Relaxed structures: TiSnS3Se

In TiSnS3Se, every Sn atom was replaced by Zr, Nb or Hf. Each began in the structure of TiSnS3Se, and the atoms and the lattice relaxed within its symmetry.

TiZrS3Se (P3m1), relaxed in PBE+D3(BJ) (VASP):
{"group": "P3m1", "cell": {"a": 3.538, "c": 11.628}, "sites": [["S", "1a", 0, 0, 0.0077], ["S", "1b", "1/3", "2/3", 0.7485], ["S", "1c", "2/3", "1/3", 0.2523], ["Se", "1a", 0, 0, 0.5001], ["Ti", "1b", "1/3", "2/3", 0.3634], ["Zr", "1c", "2/3", "1/3", 0.878]]}

TiNbS3Se (P3m1), relaxed in PBE+D3(BJ) (VASP):
{"group": "P3m1", "cell": {"a": 3.363, "c": 11.704}, "sites": [["Nb", "1c", "2/3", "1/3", 0.8774], ["S", "1a", 0, 0, 0.0086], ["S", "1b", "1/3", "2/3", 0.7465], ["S", "1c", "2/3", "1/3", 0.2467], ["Se", "1a", 0, 0, 0.506], ["Ti", "1b", "1/3", "2/3", 0.3648]]}

TiHfS3Se (P3m1), relaxed in PBE+D3(BJ) (VASP):
{"group": "P3m1", "cell": {"a": 3.52, "c": 11.676}, "sites": [["Hf", "1c", "2/3", "1/3", 0.8785], ["S", "1a", 0, 0, 0.0062], ["S", "1b", "1/3", "2/3", 0.751], ["S", "1c", "2/3", "1/3", 0.2516], ["Se", "1a", 0, 0, 0.4998], ["Ti", "1b", "1/3", "2/3", 0.3631]]}
